Y2Pt4InGa (P-3m1)

The starting structure is a calculated one from the Open Quantum Materials Database.

Method
Our DFT code relaxed the cell in r2SCAN, with our DFT code's soft PAW datasets, plane waves to 500 eV, Gaussian smearing of 0.1 eV. A copy was also relaxed with PBEsol (our DFT code), the machine-learned potential SevenNet-l3i5 and the hybrid HSE06 (our DFT code).

Computing times, on virtual CPUs of a shared AMD EPYC server
Method | k-points | One run
r2SCAN (our DFT code) | 9×9×4 | 55 s on 1 CPU
r2SCAN (VASP) | 9×9×4 | not given
PBEsol (our DFT code) | 9×9×4 | 34 s on 1 CPU
MS0 (VASP) | 9×9×4 | not given
r2SCAN+SOC (our DFT code) | 9×9×4 | 58 s on 2 CPUs
HSE06 (our DFT code) | 9×9×4 | 42 s on 8 CPUs
SevenNet-l3i5 | n/a | under 1 s on 1 CPU
One run is the wall time to compute the 8-atom cell from scratch, at fixed geometry with those k-points, plus any analysis of its bands, orbitals and charges, which differs between methods.

HSE06 tends to make a metal's bands too wide and its moments too large, so a GGA is often nearer to measurement. The density of states is a broadened average over interpolated bands, and can be 20% or more from the value at the Fermi level itself.

Structure
The crystal is trigonal (P-3m1). Its primitive cell in POSCAR format:
Y2Pt4InGa
1.0
4.446 0 0
-2.223 3.8503 0
0 0 9.094
Ga Y In Pt
1 2 1 4
Direct
0 0 0.5
0.3333 0.6667 0.2548
0.6667 0.3333 0.7452
0 0 0
0.3333 0.6667 0.5814
0.6667 0.3333 0.4186
0.3333 0.6667 0.9052
0.6667 0.3333 0.0948

Properties
Property | Method and value
Formation energy (eV/atom) | r2SCAN gives −1.098, PBEsol gives −0.991, SevenNet-l3i5 gives −1.010, HSE06 gives −1.168
Bulk modulus (GPa) | PBEsol gives 142, SevenNet-l3i5 gives 121, HSE06 gives 134
Density of states within 0.4 eV of E_F (states/eV per atom) | r2SCAN gives 0.47, PBEsol gives 0.48, HSE06 gives 0.43
Shear modulus (GPa) | PBEsol gives 42, SevenNet-l3i5 gives 30, HSE06 gives 39

Stability
At 0 K, PBEsol finds no imaginary vibration at the zone centre.